PdSn3Bi3 (I4mm)

PdSn3Bi3 was built from CuIn3Bi3 (Fmm2; itself made from In by substitution) by replacing Cu by Pd, then replacing In by Sn.

Method
r2SCAN: meta-GGA DFT (our DFT code), gave the structure
HSE06: hybrid DFT (our DFT code), relaxed for itself
PBEsol: plane-wave DFT (our DFT code), relaxed for itself
PET-MAD-S 1.6: machine-learned potential, relaxed for itself

Computing times, on virtual CPUs of a shared AMD EPYC server
Method | k-points | One run
r2SCAN (our DFT code) | 10×10×10 | 3.6 min on 1 CPU
r2SCAN (VASP) | 10×10×10 | not given
PBEsol (our DFT code) | 10×10×10 | 1.9 min on 1 CPU
OFR2 (VASP) | 10×10×10 | not given
SCAN (VASP) | 10×10×10 | not given
HSE06 (our DFT code) | 8×8×8 | 87 s on 16 CPUs
PET-MAD-S 1.6 | n/a | under 1 s on 1 CPU
One run is the wall time to compute the 7-atom cell from scratch, at fixed geometry with those k-points, plus any analysis of its bands, orbitals and charges, which differs between methods.

A machine-learned potential finds that this structure, once disturbed, distorts and gains at least 47 meV per atom. HSE06 tends to make a metal's bands too wide and its moments too large, so a GGA is often nearer to measurement. The density of states is a broadened average over interpolated bands, and can be 20% or more from the value at the Fermi level itself.

Structure
{"space_group": "I4mm (No. 107)", "abc_angstrom": [3.348, 3.348, 33.489], "angles": [90, 90, 90], "sites": [["Pd", "2a", 0, 0, 0.1348], ["Sn", "2a", 0, 0, 0.0116], ["Sn", "2a", 0, 0, 0.4398], ["Sn", "2a", 0, 0, 0.5858], ["Bi", "2a", 0, 0, 0.8613], ["Bi", "2a", 0, 0, 0.2777], ["Bi", "2a", 0, 0, 0.6891]]}

Stability
At 0 K, PET-MAD-S 1.6 finds it unstable, with imaginary vibration at the zone centre (down to 41i cm⁻¹). In r2SCAN it is unstable against its elements.

Properties
Method | Formation energy (eV/atom) | Volume per atom (Å³) | Density of states at E_F (states/eV per atom)
r2SCAN | 0.084 | 26.82 | 0.53
HSE06 | −0.002 | 26.85 | 0.57
PBEsol | −0.083 | 25.85 | 0.53
PET-MAD-S 1.6 | 0.073 | 26.81 | n/a

It has no band gap in r2SCAN, and the states at the Fermi level are mainly Bi p and Sn p. It has none in HSE06 either.